Zr2PdPtGeSi (Pmm2)

This crystal was modelled from Ti2Pt2GeSi (P-4m2; itself made from TiPtGe by substitution) by making a 1 + 1 superlattice of Pt and Pd (001) planes, then replacing Ti by Zr.

We optimised the atoms and lattice with plane-wave PBE in VASP, keeping the symmetry. For comparison we relaxed it with the machine-learned potential PET-OMat-S.

Computing times, on virtual CPUs of a shared server
Method | k-points | One run
PBE (VASP) | 7×7×5 | 83 s on 1 CPU
PET-OMat-S | n/a | under 1 s on 1 CPU
One run is the wall time to compute the 6-atom cell from scratch, at fixed geometry with those k-points, plus any analysis of its bands, orbitals and charges, which differs between methods.

Spin-orbit coupling is left out of the properties listed below, though the crystal holds Pt.

{"space_group": "Pmm2 (No. 25)", "abc_angstrom": [4.34, 4.355, 6.152], "angles": [90, 90, 90], "sites": [["Si", "1a", 0, 0, 0.4994], ["Zr", "1a", 0, 0, 0.998], ["Zr", "1d", 0.5, 0.5, 0.5021], ["Ge", "1d", 0.5, 0.5, 0.9992], ["Pd", "1b", 0, 0.5, 0.7447], ["Pt", "1c", 0.5, 0, 0.2567]]}

Property | PBE | PET-OMat-S
Band gap (eV) | 0.78 | n/a
Formation energy (eV/atom) | −0.898 | −0.895
Volume per atom (Å³) | 19.38 | 19.36
Bulk modulus (GPa) | n/a | 136
Harmonic-mean electron mass (m_e) | 0.801 | n/a
Harmonic-mean hole mass (m_e) | 0.49 | n/a

In PBE the gap is indirect; the valence edge is mainly Zr d; the conduction edge is mainly Pd d and Zr d.

At 0 K, PET-OMat-S finds no imaginary vibration in a supercell of 48 atoms.